Computed properties of NaAgB2S4 (I422)

This crystal was modelled from NaAgB2Se4 (I422; itself made from NaAlSe2 by substitution) by replacing Se by S.

We optimised the atoms and lattice with plane-wave PBEsol in VASP, keeping the symmetry. We then ran the hybrid HSE06@PBE (GPAW) on the result. For comparison we relaxed it with the machine-learned potential PET-OMat-S.

Computing times, on virtual CPUs of a shared server
Method | k-points | One run
PBEsol (VASP) | 9×9×9 | not given
HSE06@PBE (GPAW) | 5×5×5 | 6.4 min on 4 CPUs
PET-OMat-S | n/a | under 1 s on 1 CPU
One run is the wall time to compute the 8-atom cell from scratch, at fixed geometry with those k-points, plus any analysis of its bands, orbitals and charges, which differs between methods.

A machine-learned potential finds that this structure, once disturbed, distorts and gains at least 88 meV per atom. The formation energy's elemental references include the S8 molecule.

Property | PBEsol | HSE06@PBE | PET-OMat-S
Band gap (eV) | 1.45 | 2.61 | n/a
Formation energy (eV/atom) | −0.439 | n/a | −0.414
Volume per atom (Å³) | 15.63 | n/a | 16.53
Harmonic-mean electron mass (m_e) | 0.255 | n/a | n/a

In PBEsol the gap is indirect; the valence edge is mainly S p; the conduction edge is mainly Ag s and S s.

At 0 K, PET-OMat-S finds it unstable, with imaginary vibration at the zone centre (down to 49i cm⁻¹).

{"space_group": "I422 (No. 97)", "abc_angstrom": [6.873, 6.873, 5.293], "angles": [90, 90, 90], "sites": [["B", "4c", 0, 0.5, 0], ["Na", "2b", 0, 0, 0.5], ["S", "8j", 0.1459, 0.3541, 0.25], ["Ag", "2a", 0, 0, 0]]}

B has 4 S at 1.94 Å.